Relaxed structures from a DFT study of interstitial Mn in Si3N4 (P63/m)

They can include metastable forms and reference structures, such as a clean host or a free molecule. Learned potentials proposed many of the starting structures, and made any amorphous part.

A periodic cell (MnN48Si36, charge +3, atomic moments summing to 2 μB), relaxed in r2SCAN:
85
Lattice="3.8028 -6.5866 5.8122 -7.6055 0 5.8122 -3.8028 -6.5866 -5.8122" pbc="T T T"
N -2.755 -8.788 -2.184
N -6.231 -6.396 -2.185
N -2.419 -4.579 -2.183
N -1.009 -10.98 -0.706
Si -3.581 -9.264 -0.732
N -5.175 -8.577 -0.728
N -8.998 -6.812 -0.705
N -1.399 -6.781 -0.726
Si -6.231 -5.444 -0.732
Si -1.596 -5.056 -0.731
N -4.836 -4.41 -0.727
N -1.4 -1.976 -0.707
N -7.609 -8.81 0.75
N -2.769 -8.768 0.719
N 0.019 -8.775 0.745
Si -6.01 -8.121 0.724
Si -1.375 -7.733 0.725
N -6.206 -6.396 0.718
N -2.431 -4.601 0.72
Si -4.024 -3.914 0.725
N -3.82 -2.185 0.746
Si -2.229 -1.519 0.748
Si -0.2 -10.487 0.75
Si -8.978 -7.759 0.75
Si -5.361 -11.61 2.139
Si 1.322 -5.432 2.139
Si -7.373 -2.733 2.134
Si -2.402 -12.026 2.188
N -3.789 -10.983 2.183
N -1.017 -10.999 2.184
Si -3.581 -9.255 2.165
N -5.186 -8.598 2.176
N -9.017 -6.796 2.185
N -1.374 -6.781 2.178
Si -6.222 -5.451 2.164
Si -9.213 -5.084 2.189
Si -1.604 -5.062 2.166
N -7.614 -4.405 2.182
N -4.85 -4.389 2.177
N -0.003 -4.379 2.181
Si 0.205 -2.656 2.188
N -1.378 -1.972 2.183
N -6.337 -11.387 3.618
Si -0.222 -10.509 3.639
N -7.597 -8.772 3.623
N -2.786 -8.764 3.62
N -0.013 -8.781 3.621
Si -5.999 -8.093 3.616
Si -8.99 -7.727 3.64
Si -1.401 -7.738 3.617
N -6.194 -6.381 3.62
N 1.616 -6.383 3.618
N -2.425 -4.62 3.622
Si -4.008 -3.935 3.618
N -3.8 -2.212 3.624
N -6.699 -1.979 3.611
Si -2.199 -1.528 3.639
Si -7.838 -10.444 3.671
Si 1.559 -8.154 3.665
Si -5.125 -1.158 3.666
Si -5.388 -11.687 5.12
N -3.822 -10.989 5.06
Si -3.603 -9.277 5.054
N -5.184 -8.57 5.072
N -1.397 -6.795 5.074
Si -6.233 -5.418 5.055
Si 1.404 -5.412 5.118
Si -1.574 -5.071 5.056
N -7.601 -4.367 5.055
N -4.827 -4.404 5.074
N 0.018 -4.406 5.059
Si -7.429 -2.662 5.118
N -6.224 -11.194 6.545
N -2.794 -8.783 6.511
Si -6.021 -8.077 6.497
Si -1.404 -7.766 6.499
N -6.213 -6.365 6.51
N 1.398 -6.382 6.543
N -2.402 -4.615 6.512
Si -3.979 -3.929 6.499
N -6.581 -2.187 6.543
N -5.072 -8.376 7.998
N -1.616 -6.794 7.999
N -4.71 -4.611 8.005
Mn -3.802 -6.588 8.712

A periodic cell (MnN48Si36, charge +3, atomic moments summing to 4 μB), relaxed in r2SCAN:
85
Lattice="3.8028 -6.5866 5.8122 -7.6055 0 5.8122 -3.8028 -6.5866 -5.8122" pbc="T T T"
N -2.767 -8.782 -2.183
N -6.222 -6.391 -2.185
N -2.418 -4.588 -2.182
N -1.012 -10.988 -0.722
Si -3.585 -9.253 -0.731
N -5.176 -8.572 -0.73
N -9.014 -6.803 -0.723
N -1.406 -6.785 -0.727
Si -6.225 -5.442 -0.729
Si -1.596 -5.064 -0.729
N -4.831 -4.412 -0.728
N -1.383 -1.973 -0.722
Si -0.201 -10.498 0.736
N -7.609 -8.789 0.733
N -2.774 -8.765 0.721
N 0.008 -8.781 0.74
Si -6.01 -8.113 0.722
Si -8.991 -7.749 0.738
Si -1.38 -7.735 0.721
N -6.199 -6.392 0.719
N -2.43 -4.606 0.723
Si -4.02 -3.924 0.724
N -3.81 -2.191 0.733
Si -2.211 -1.516 0.735
Si 1.327 -5.417 2.149
Si -2.399 -12.026 2.182
Si -5.359 -11.606 2.153
N -3.781 -10.972 2.175
N -1.012 -11.005 2.179
Si -3.585 -9.242 2.169
N -5.187 -8.589 2.175
N -9.029 -6.796 2.18
N -1.383 -6.787 2.178
Si -6.213 -5.453 2.169
Si -9.213 -5.084 2.182
Si -1.609 -5.067 2.172
N -7.609 -4.42 2.177
N -4.839 -4.396 2.176
N -0.017 -4.379 2.189
Si -7.372 -2.74 2.155
Si 0.208 -2.656 2.182
N -1.373 -1.965 2.177
N -6.294 -11.296 3.617
Si -0.218 -10.522 3.636
Si -7.839 -10.437 3.65
N -7.602 -8.757 3.628
N -2.791 -8.759 3.626
N -0.022 -8.791 3.63
Si -5.999 -8.093 3.623
Si -8.998 -7.724 3.635
Si -1.404 -7.738 3.623
N -6.183 -6.381 3.625
N 1.531 -6.389 3.618
N -2.43 -4.626 3.628
Si -4.01 -3.935 3.623
N -3.786 -2.212 3.616
N -6.631 -2.091 3.62
Si -2.193 -1.524 3.633
Si 1.556 -8.158 3.651
Si -5.129 -1.173 3.656
Si -5.391 -11.668 5.101
N -3.811 -10.983 5.065
Si -3.601 -9.265 5.068
N -5.186 -8.571 5.078
N -1.397 -6.796 5.079
Si -6.22 -5.428 5.066
Si 1.398 -5.423 5.102
Si -1.592 -5.075 5.07
N -7.602 -4.389 5.072
N -4.826 -4.4 5.078
N 0.008 -4.4 5.072
Si -7.404 -2.68 5.101
N -6.222 -11.193 6.538
N -2.79 -8.776 6.526
Si -6.017 -8.096 6.516
Si -1.398 -7.754 6.515
N -6.197 -6.374 6.528
N 1.396 -6.382 6.538
N -2.42 -4.617 6.527
Si -4.004 -3.911 6.516
N -6.582 -2.191 6.539
N -5.115 -8.468 8
N -1.531 -6.788 7.999
N -4.777 -4.5 7.997
Mn -3.803 -6.589 8.714

A periodic cell (MnN48Si36, charge +1, atomic moments summing to 3.8 μB), relaxed in r2SCAN:
85
Lattice="3.8028 -6.5866 5.8122 -7.6055 0 5.8122 -3.8028 -6.5866 -5.8122" pbc="T T T"
N -2.787 -8.768 -2.182
N -6.224 -6.381 -2.183
N -2.436 -4.602 -2.181
N -1.04 -10.978 -0.714
Si -3.6 -9.256 -0.728
N -5.183 -8.552 -0.729
N -9.022 -6.794 -0.726
N -1.418 -6.787 -0.728
Si -6.237 -5.431 -0.731
Si -1.606 -5.063 -0.729
N -4.838 -4.408 -0.731
N -1.393 -1.978 -0.717
Si -0.221 -10.492 0.735
N -7.618 -8.78 0.725
N -2.792 -8.76 0.724
N -0.007 -8.778 0.729
Si -6.023 -8.105 0.721
Si -8.997 -7.741 0.733
Si -1.392 -7.737 0.724
N -6.211 -6.381 0.72
N -2.446 -4.616 0.722
Si -4.029 -3.912 0.722
N -3.814 -2.193 0.731
Si -2.227 -1.516 0.732
Si -2.429 -12.015 2.18
Si -5.404 -11.637 2.162
N -3.815 -10.976 2.177
N -1.031 -10.995 2.182
Si -3.602 -9.257 2.172
N -5.193 -8.566 2.174
N -9.028 -6.789 2.18
N -1.404 -6.787 2.176
Si -6.234 -5.436 2.172
Si 1.323 -5.41 2.159
Si -9.213 -5.069 2.183
Si -1.617 -5.067 2.172
N -7.617 -4.395 2.179
N -4.842 -4.401 2.175
N -0.03 -4.373 2.175
Si -7.389 -2.695 2.156
Si 0.194 -2.657 2.182
N -1.384 -1.956 2.179
N -6.278 -11.252 3.633
Si -7.845 -10.473 3.649
Si -0.224 -10.498 3.633
N -7.617 -8.773 3.625
N -2.795 -8.759 3.623
N -0.011 -8.779 3.628
Si -6.022 -8.099 3.621
Si 1.578 -8.116 3.642
Si -9.001 -7.733 3.633
Si -1.396 -7.74 3.625
N -6.207 -6.379 3.625
N 1.454 -6.368 3.622
N -2.443 -4.626 3.626
Si -4.02 -3.924 3.624
N -3.796 -2.208 3.63
N -6.622 -2.122 3.631
Si -2.209 -1.515 3.633
Si -5.149 -1.171 3.646
Si -5.401 -11.654 5.098
N -3.819 -10.976 5.075
Si -3.605 -9.263 5.069
N -5.191 -8.556 5.075
N -1.413 -6.791 5.081
Si -6.238 -5.426 5.072
Si 1.368 -5.416 5.096
Si -1.599 -5.066 5.073
N -7.617 -4.387 5.079
N -4.838 -4.404 5.076
N -0.012 -4.388 5.074
Si -7.413 -2.677 5.098
N -6.241 -11.198 6.542
N -2.786 -8.777 6.519
Si -6.031 -8.1 6.519
Si -1.391 -7.752 6.521
N -6.213 -6.373 6.53
N 1.389 -6.377 6.536
N -2.434 -4.604 6.521
Si -4.019 -3.904 6.519
N -6.594 -2.178 6.541
N -5.154 -8.502 7.983
N -1.477 -6.799 7.995
N -4.81 -4.459 7.986
Mn -3.816 -6.584 8.712

A periodic cell (MnN48Si36, charge -1), relaxed in r2SCAN:
85
Lattice="3.8028 -6.5866 5.8122 -7.6055 0 5.8122 -3.8028 -6.5866 -5.8122" pbc="T T T"
N -2.783 -8.785 -2.184
N -6.171 -6.375 -2.178
N -2.64 -4.493 -2.182
Si -1.658 -5.028 -0.852
N -1.037 -10.999 -0.72
Si -3.596 -9.265 -0.733
N -5.184 -8.581 -0.744
N -9.012 -6.801 -0.718
N -1.417 -6.798 -0.736
Si -6.23 -5.44 -0.708
N -4.917 -4.32 -0.714
N -1.39 -1.949 -0.733
Si -0.23 -10.494 0.736
N -7.601 -8.77 0.73
N -2.798 -8.755 0.721
N -0.015 -8.775 0.74
Si -6.001 -8.125 0.724
Si -8.984 -7.743 0.731
Si -1.391 -7.734 0.725
N -6.093 -6.398 0.717
N -2.457 -4.602 0.677
Si -4.027 -3.879 0.708
N -3.815 -2.165 0.709
Si -2.22 -1.512 0.72
N -5.206 -8.694 2.143
Si -1.616 -5.041 2.132
N -7.61 -4.389 2.124
Si -2.442 -12.022 2.18
Si -5.414 -11.659 2.192
N -3.822 -11.003 2.191
N -1.116 -10.923 2.163
Si -3.597 -9.293 2.169
N -9.015 -6.805 2.191
N -1.462 -6.766 2.165
Si -6.108 -5.483 2.214
Si 1.378 -5.432 2.162
N -0.01 -4.392 2.161
N -4.807 -4.347 2.171
Si -7.409 -2.681 2.19
Si 0.206 -2.678 2.173
N -1.381 -1.972 2.171
Si -9.268 -5.038 2.3
Si -7.82 -10.542 3.641
Si -0.37 -10.381 3.63
N -7.585 -8.842 3.639
N -2.822 -8.761 3.637
N -0.07 -8.692 3.63
Si -5.962 -8.206 3.637
Si 1.556 -8.094 3.634
Si -8.957 -7.795 3.633
Si -1.454 -7.684 3.63
N -5.633 -6.541 3.636
N 1.398 -6.363 3.63
Mn -7.661 -5.81 3.63
N -2.422 -4.589 3.615
Si -4.005 -3.884 3.627
N -6.594 -2.166 3.635
N -3.799 -2.17 3.626
Si -2.207 -1.512 3.627
Si -5.192 -1.151 3.636
N -6.25 -11.257 3.655
Si -6.111 -5.481 5.049
Si -5.419 -11.667 5.131
N -3.821 -11.014 5.095
Si -3.602 -9.303 5.106
N -5.213 -8.702 5.132
N -1.466 -6.766 5.092
Si 1.368 -5.428 5.087
Si -1.613 -5.044 5.083
N -7.606 -4.381 5.132
N -4.8 -4.354 5.091
N -0.012 -4.391 5.097
Si -7.404 -2.672 5.083
N -2.81 -8.747 6.545
Si -6.017 -8.127 6.548
Si -1.408 -7.731 6.536
N -6.127 -6.396 6.546
N 1.404 -6.377 6.54
N -2.441 -4.616 6.548
Si -4.013 -3.894 6.548
N -6.6 -2.158 6.54
N -6.279 -11.243 6.58
N -5.199 -8.561 8.015
N -1.422 -6.794 7.992
N -4.83 -4.406 7.992

A periodic cell (MnN48Si36, charge -1, atomic moments summing to 2.1 μB), relaxed in r2SCAN:
85
Lattice="3.8028 -6.5866 5.8122 -7.6055 0 5.8122 -3.8028 -6.5866 -5.8122" pbc="T T T"
N -2.81 -8.737 -2.193
N -6.206 -6.384 -2.183
N -2.424 -4.644 -2.168
N -0.956 -11.041 -0.719
Si -3.588 -9.258 -0.744
N -5.172 -8.552 -0.74
N -9 -6.816 -0.692
N -1.399 -6.821 -0.729
Si -6.198 -5.461 -0.711
Si -1.595 -5.097 -0.722
N -4.817 -4.419 -0.731
N -1.391 -1.989 -0.723
Si -0.175 -10.534 0.722
N -2.78 -8.774 0.718
N 0.013 -8.811 0.736
Si -6.031 -8.172 0.73
Si -8.968 -7.808 0.744
Si -1.369 -7.772 0.718
N -6.181 -6.422 0.735
N -2.48 -4.645 0.698
Si -4.042 -3.898 0.729
N -3.827 -2.174 0.734
Si -2.225 -1.515 0.728
N -7.609 -8.86 0.756
Si -2.42 -12.015 2.178
Si -5.445 -11.502 2.168
N -3.778 -10.971 2.185
N -1 -11.021 2.177
Si -3.579 -9.266 2.179
N -5.162 -8.568 2.189
N -8.989 -6.828 2.188
N -1.425 -6.816 2.171
Si -6.214 -5.468 2.19
Si 1.233 -5.43 2.184
Si -9.181 -5.111 2.211
Si -1.678 -5.094 2.152
N -7.596 -4.422 2.209
N -4.834 -4.412 2.187
N -0.128 -4.396 2.157
Si -7.386 -2.71 2.189
Si 0.188 -2.693 2.178
N -1.398 -1.97 2.176
Si -7.767 -10.582 3.57
Si -0.204 -10.525 3.63
N -7.598 -8.828 3.637
N -2.777 -8.779 3.641
N -0.002 -8.806 3.626
Si -6.016 -8.142 3.643
Si 1.584 -8.127 3.636
Si -8.97 -7.787 3.63
Si -1.382 -7.759 3.631
N -6.195 -6.409 3.645
N 1.39 -6.41 3.629
N -2.455 -4.629 3.602
N -6.594 -2.197 3.648
N -3.824 -2.184 3.622
Si -2.222 -1.523 3.632
Si -5.214 -1.14 3.646
Si -4.033 -3.914 3.664
N -6.07 -11.097 3.771
Si -1.513 -5.047 5.002
N 0.078 -4.391 4.995
Si -3.581 -9.281 5.097
N -5.153 -8.549 5.103
N -1.411 -6.788 5.066
Si -6.212 -5.44 5.096
Si 1.436 -5.431 5.071
N -7.613 -4.41 5.095
N -4.81 -4.441 5.11
Si -7.405 -2.694 5.101
Si -5.326 -11.672 5.166
N -3.744 -10.994 5.158
N -2.21 -4.427 6.386
N -2.775 -8.786 6.549
Si -6.011 -8.116 6.541
Si -1.414 -7.713 6.539
N -6.249 -6.399 6.55
N 1.397 -6.38 6.536
N -6.62 -2.169 6.543
N -6.194 -11.22 6.594
Si -3.94 -4.069 6.643
N -5.161 -8.56 7.997
N -1.576 -6.747 7.997
N -5.13 -4.284 8.033
Mn -3.727 -5.892 8.08

A periodic cell (MnN48Si36, charge -1, atomic moments summing to 3.6 μB), relaxed in r2SCAN:
85
Lattice="3.8028 -6.5866 5.8122 -7.6055 0 5.8122 -3.8028 -6.5866 -5.8122" pbc="T T T"
N -2.791 -8.751 -2.195
N -6.235 -6.368 -2.18
N -2.431 -4.641 -2.164
N -0.951 -11.03 -0.732
Si -3.588 -9.259 -0.744
N -5.156 -8.515 -0.741
N -8.998 -6.824 -0.683
N -1.411 -6.813 -0.721
Si -6.219 -5.449 -0.707
Si -1.593 -5.09 -0.724
N -4.83 -4.413 -0.723
N -1.379 -1.983 -0.714
Si -0.195 -10.54 0.728
N -2.783 -8.783 0.722
N 0.004 -8.813 0.743
Si -6.025 -8.15 0.734
Si -8.955 -7.811 0.747
Si -1.379 -7.775 0.718
N -6.189 -6.403 0.741
N -2.473 -4.635 0.692
Si -4.039 -3.896 0.734
N -3.817 -2.172 0.732
Si -2.22 -1.499 0.733
N -7.597 -8.844 0.764
Si -5.601 -11.441 2.146
Si -1.663 -5.089 2.133
N -0.1 -4.386 2.144
Si -2.489 -11.993 2.182
N -3.858 -10.96 2.199
N -1.041 -11.016 2.181
Si -3.599 -9.271 2.182
N -5.157 -8.525 2.196
N -8.993 -6.821 2.19
N -1.411 -6.813 2.163
Si -6.207 -5.454 2.197
Si 1.231 -5.445 2.22
Si -9.187 -5.108 2.22
N -7.6 -4.422 2.213
N -4.832 -4.395 2.195
Si -7.375 -2.72 2.196
Si 0.188 -2.675 2.181
N -1.388 -1.949 2.18
Si -7.717 -10.511 3.57
Si -0.222 -10.534 3.63
N -2.78 -8.781 3.639
N -0.003 -8.82 3.619
Si -6.007 -8.102 3.644
Si 1.58 -8.139 3.65
Si -8.976 -7.766 3.636
Si -1.38 -7.768 3.621
N 1.359 -6.431 3.649
N -2.443 -4.626 3.569
N -3.815 -2.173 3.621
Si -2.221 -1.503 3.636
Si -5.211 -1.13 3.64
N -7.593 -8.776 3.663
N -6.179 -6.378 3.661
Si -4.021 -3.906 3.682
N -6.582 -2.208 3.653
N -6.153 -11.178 3.818
N -1.401 -6.797 5.048
Si -1.488 -5.06 4.952
N 0.095 -4.388 4.963
Si -3.591 -9.278 5.092
N -5.16 -8.542 5.103
Si -6.18 -5.416 5.116
Si 1.446 -5.425 5.071
N -7.607 -4.413 5.101
N -4.784 -4.422 5.143
Si -7.392 -2.698 5.107
Si -5.351 -11.687 5.189
N -3.775 -10.987 5.16
N -2.175 -4.406 6.29
N -2.786 -8.762 6.547
Si -6.024 -8.126 6.541
Si -1.395 -7.706 6.529
N 1.381 -6.366 6.539
N -6.209 -11.216 6.618
N -6.212 -6.398 6.571
N -6.6 -2.186 6.553
Si -3.834 -4.063 6.7
Mn -3.777 -6.265 7.834
N -5.144 -8.537 8.002
N -1.595 -6.743 7.98
N -4.976 -4.472 8.092

A periodic cell (MnN48Si36, charge -3), relaxed in r2SCAN:
85
Lattice="3.8028 -6.5866 5.8122 -7.6055 0 5.8122 -3.8028 -6.5866 -5.8122" pbc="T T T"
N -2.764 -8.776 -2.165
N -6.186 -6.368 -2.193
N -2.527 -4.502 -2.192
Si -1.577 -5.193 -0.88
Si -6.208 -5.393 -0.755
N -1.038 -11.06 -0.7
Si -3.592 -9.259 -0.728
N -5.194 -8.595 -0.732
N -9.015 -6.806 -0.718
N -4.861 -4.314 -0.749
N -1.364 -1.967 -0.73
N -1.85 -6.874 -0.563
N -6 -6.369 0.62
Si -0.232 -10.496 0.728
N -7.601 -8.748 0.732
Si -6.004 -8.094 0.746
Si -8.997 -7.753 0.741
N -2.389 -4.559 0.661
Si -3.959 -3.855 0.666
N -3.793 -2.139 0.674
Si -2.195 -1.51 0.723
N -2.843 -8.883 0.796
N -0.08 -8.766 0.765
Si -1.521 -7.778 0.799
Si -5.991 -5.482 2.114
Si -1.621 -5.043 2.131
N -7.58 -4.37 2.065
N -4.792 -4.241 2.101
Si -2.452 -12.008 2.177
Si -5.433 -11.682 2.197
N -3.854 -11.009 2.217
N -1.076 -10.969 2.171
Si -3.707 -9.279 2.224
N -5.274 -8.608 2.199
N -9.03 -6.801 2.169
N -1.496 -6.774 2.209
Si 1.38 -5.434 2.185
N -0.01 -4.399 2.174
Si -7.417 -2.68 2.166
Si 0.232 -2.675 2.212
N -1.367 -1.96 2.182
Si -9.2 -5.057 2.267
Mn -7.455 -5.956 3.459
Si -0.282 -10.422 3.61
N -2.848 -8.757 3.65
N -0.061 -8.715 3.627
Si 1.565 -8.11 3.636
Si -1.464 -7.711 3.649
N 1.389 -6.379 3.648
N -5.292 -6.316 3.592
N -2.437 -4.589 3.617
Si -4.031 -3.9 3.628
N -6.6 -2.18 3.627
N -3.798 -2.17 3.628
Si -2.207 -1.511 3.639
Si -5.196 -1.163 3.639
N -6.271 -11.31 3.653
Si -7.835 -10.579 3.653
N -7.654 -8.935 3.678
Si -6.209 -7.894 3.657
Si -8.849 -7.685 3.764
N -7.557 -4.483 5.039
Si -5.414 -11.667 5.118
N -3.824 -10.978 5.072
Si -3.689 -9.236 5.093
N -5.278 -8.599 5.106
N -1.461 -6.768 5.095
Si -6.049 -5.571 5.061
Si 1.348 -5.438 5.097
Si -1.625 -5.045 5.082
N -0.027 -4.402 5.089
N -4.831 -4.292 5.128
Si -7.389 -2.748 5.074
N -2.835 -8.711 6.523
Si -6.073 -8.116 6.538
Si -1.409 -7.738 6.53
N 1.39 -6.377 6.549
N -6.602 -2.196 6.539
N -6.26 -11.213 6.563
N -6.101 -6.396 6.602
N -2.454 -4.625 6.552
Si -4.019 -3.867 6.567
N -5.218 -8.573 8.006
N -1.427 -6.814 7.989
N -4.827 -4.434 7.996

A periodic cell (MnN48Si36, charge -3, atomic moments summing to 3.4 μB), relaxed in r2SCAN:
85
Lattice="3.8028 -6.5866 5.8122 -7.6055 0 5.8122 -3.8028 -6.5866 -5.8122" pbc="T T T"
N -6.178 -6.4 -2.185
N -2.423 -4.647 -2.165
N -2.858 -8.623 -2.125
N -0.957 -11.056 -0.761
Si -3.598 -9.243 -0.732
N -5.19 -8.571 -0.721
N -8.963 -6.795 -0.709
N -1.382 -6.802 -0.708
Si -6.188 -5.469 -0.716
Si -1.586 -5.087 -0.711
N -4.812 -4.417 -0.735
N -1.41 -2.003 -0.744
Si -0.183 -10.548 0.673
N -7.615 -8.823 0.739
N -2.789 -8.774 0.732
N 0.002 -8.821 0.733
Si -6.048 -8.171 0.732
Si -8.97 -7.788 0.732
Si -1.375 -7.776 0.722
N -6.159 -6.413 0.737
N -2.492 -4.67 0.705
Si -4.034 -3.902 0.735
N -3.801 -2.186 0.733
Si -2.17 -1.545 0.758
Si -2.421 -12.025 2.173
Si -5.47 -11.494 2.185
N -3.778 -10.974 2.187
N -0.996 -11.03 2.161
Si -3.588 -9.27 2.187
N -5.167 -8.566 2.192
N -8.974 -6.817 2.192
N -1.478 -6.849 2.178
Si -6.207 -5.46 2.193
Si 1.369 -5.401 2.178
Si -9.181 -5.109 2.21
Si -1.683 -5.122 2.163
N -0.141 -4.496 2.151
N -7.594 -4.414 2.208
N -4.83 -4.403 2.197
Si 0.453 -2.858 2.183
Si -7.391 -2.696 2.189
N -1.33 -2.036 2.175
Si -7.787 -10.626 3.38
Si -0.203 -10.532 3.617
N -0.016 -8.815 3.619
Si -6.034 -8.15 3.649
Si 1.563 -8.118 3.633
Si -8.966 -7.783 3.649
Si -1.389 -7.765 3.634
N -6.185 -6.401 3.643
N 1.334 -6.417 3.643
N -2.47 -4.664 3.614
N -6.588 -2.167 3.631
N -3.797 -2.196 3.62
Si -2.168 -1.56 3.601
Si -5.169 -1.141 3.646
N -7.601 -8.814 3.658
N -2.784 -8.787 3.652
Si -4.031 -3.92 3.704
N -6.051 -11.07 3.78
Si -1.526 -5.051 5.021
N 0.069 -4.383 5.013
Si -3.581 -9.281 5.106
N -5.148 -8.547 5.11
N -1.404 -6.799 5.07
Si -6.21 -5.426 5.1
Si 1.435 -5.433 5.067
N -7.612 -4.384 5.084
N -4.827 -4.418 5.137
Si -7.409 -2.659 5.088
Si -5.321 -11.658 5.151
N -3.729 -10.993 5.171
N -2.259 -4.489 6.406
Si -6.03 -8.113 6.537
Si -1.375 -7.715 6.544
N -6.289 -6.41 6.524
N 1.408 -6.397 6.539
N -6.661 -2.056 6.483
N -6.191 -11.223 6.587
N -2.764 -8.774 6.555
Si -3.999 -4.051 6.811
N -5.193 -8.595 7.994
N -1.487 -6.758 8
Mn -3.679 -6.129 7.998
N -5.52 -3.816 8.021

A periodic cell (MnN48Si36, charge -2, atomic moments summing to 1.1 μB), relaxed in r2SCAN:
85
Lattice="3.8028 -6.5866 5.8122 -7.6055 0 5.8122 -3.8028 -6.5866 -5.8122" pbc="T T T"
N -2.805 -8.792 -2.171
N -6.191 -6.363 -2.193
N -2.494 -4.52 -2.184
Si -6.207 -5.395 -0.751
Si -1.593 -5.072 -0.799
N -4.853 -4.328 -0.753
N -1.031 -11.089 -0.693
Si -3.623 -9.264 -0.727
N -5.212 -8.587 -0.737
N -9.009 -6.801 -0.707
N -1.499 -6.819 -0.724
N -1.379 -1.948 -0.728
N -6.031 -6.361 0.636
Si -0.219 -10.509 0.725
N -2.834 -8.765 0.736
N -0.044 -8.785 0.745
Si -6.018 -8.08 0.742
Si -1.426 -7.749 0.728
N -2.438 -4.597 0.688
Si -4.006 -3.862 0.688
N -3.807 -2.153 0.68
Si -2.218 -1.504 0.722
N -7.613 -8.736 0.758
Si -9.008 -7.736 0.75
N -7.582 -4.397 2.121
N -4.827 -4.268 2.125
Si -2.445 -11.999 2.178
Si -5.407 -11.667 2.185
N -3.829 -10.971 2.188
N -1.055 -10.974 2.171
Si -3.67 -9.237 2.193
N -5.252 -8.592 2.182
N -9.098 -6.809 2.208
N -1.459 -6.777 2.169
Si -6.063 -5.497 2.152
Si 1.363 -5.441 2.189
Si -9.198 -5.058 2.241
Si -1.628 -5.053 2.153
N -0.024 -4.398 2.184
Si -7.41 -2.687 2.172
Si 0.194 -2.68 2.19
N -1.391 -1.967 2.176
N -6.248 -11.325 3.648
Si -0.263 -10.432 3.612
N -2.832 -8.741 3.632
N -0.045 -8.727 3.617
Si 1.569 -8.103 3.629
Si -6.182 -7.964 3.629
Si -8.911 -7.863 3.648
Si -1.44 -7.713 3.626
N 1.375 -6.377 3.649
Mn -7.495 -6.109 3.592
N -2.459 -4.606 3.622
Si -4.045 -3.89 3.632
N -6.606 -2.159 3.63
N -3.809 -2.167 3.625
Si -2.224 -1.505 3.633
Si -5.197 -1.15 3.637
Si -7.826 -10.65 3.654
N -7.646 -9.003 3.663
N -5.404 -6.298 3.652
Si -5.393 -11.664 5.113
N -3.812 -10.972 5.072
Si -3.67 -9.234 5.079
N -5.264 -8.606 5.088
N -1.452 -6.771 5.081
Si -6.075 -5.493 5.105
Si 1.338 -5.446 5.104
Si -1.633 -5.05 5.085
N -7.583 -4.406 5.117
N -0.032 -4.397 5.099
N -4.835 -4.265 5.14
Si -7.398 -2.693 5.086
N -2.83 -8.723 6.523
Si -6.044 -8.119 6.53
Si -1.41 -7.735 6.525
N -6.243 -11.215 6.559
N -6.126 -6.396 6.598
N 1.371 -6.377 6.558
N -2.452 -4.614 6.553
Si -4.018 -3.858 6.58
N -6.613 -2.166 6.55
N -5.206 -8.574 8.002
N -1.412 -6.801 7.982
N -4.833 -4.455 7.996

A periodic cell (MnN48Si36, charge -2, atomic moments summing to 2.6 μB), relaxed in r2SCAN:
85
Lattice="3.8028 -6.5866 5.8122 -7.6055 0 5.8122 -3.8028 -6.5866 -5.8122" pbc="T T T"
N -2.799 -8.778 -2.176
N -6.177 -6.355 -2.172
N -2.499 -4.576 -2.181
N -1.058 -11.043 -0.715
Si -3.617 -9.262 -0.732
N -5.208 -8.586 -0.74
N -9.036 -6.796 -0.722
N -1.529 -6.79 -0.71
Si -6.208 -5.405 -0.707
Si -1.651 -5.042 -0.718
N -4.856 -4.329 -0.735
N -1.391 -1.954 -0.728
Si -0.258 -10.483 0.713
N -2.836 -8.768 0.739
N -0.058 -8.764 0.745
N -7.624 -8.723 0.742
Si -6.015 -8.1 0.738
Si -9.031 -7.733 0.733
Si -1.444 -7.734 0.733
N -6.006 -6.373 0.693
N -2.478 -4.584 0.741
Si -4.036 -3.838 0.71
N -3.817 -2.137 0.69
Si -2.22 -1.498 0.722
N -7.649 -4.425 2.14
Si -2.445 -12.001 2.186
Si -5.422 -11.659 2.181
N -3.834 -10.986 2.189
N -1.062 -10.965 2.173
Si -3.674 -9.255 2.192
N -5.272 -8.654 2.168
N -9.129 -6.79 2.178
N -1.467 -6.774 2.181
Si 1.377 -5.439 2.153
Si -9.259 -5.041 2.167
Si -1.624 -5.047 2.177
N -0.019 -4.402 2.174
N -4.839 -4.235 2.154
Si -7.42 -2.728 2.178
Si 0.198 -2.679 2.185
N -1.389 -1.961 2.175
Si -5.914 -5.583 2.267
N -6.267 -11.3 3.635
Si -7.836 -10.592 3.641
Si -0.261 -10.45 3.621
N -2.835 -8.766 3.634
N -0.049 -8.74 3.624
Si 1.565 -8.106 3.628
Si -6.129 -7.939 3.634
Si -8.919 -7.808 3.64
Si -1.45 -7.725 3.631
N -5.02 -6.439 3.631
N 1.382 -6.377 3.627
Mn -7.506 -5.977 3.625
N -2.44 -4.571 3.632
Si -4.02 -3.855 3.635
N -6.614 -2.182 3.63
N -3.807 -2.14 3.624
Si -2.217 -1.494 3.634
Si -5.22 -1.152 3.631
N -7.643 -8.937 3.653
Si -5.916 -5.593 4.998
Si -5.414 -11.657 5.091
N -3.82 -10.993 5.088
Si -3.671 -9.257 5.085
N -5.278 -8.664 5.099
N -1.468 -6.774 5.082
Si 1.338 -5.441 5.087
Si -1.634 -5.049 5.088
N -7.654 -4.417 5.113
N -0.034 -4.396 5.095
N -4.826 -4.253 5.121
Si -7.412 -2.725 5.082
N -6.295 -11.208 6.518
N -2.835 -8.748 6.53
Si -6.04 -8.136 6.532
Si -1.432 -7.733 6.529
N -2.462 -4.611 6.546
N -6.618 -2.181 6.539
N -6.064 -6.405 6.56
N 1.383 -6.369 6.551
Si -4.024 -3.846 6.569
N -5.219 -8.599 8.005
N -1.439 -6.796 7.982
N -4.841 -4.42 7.986
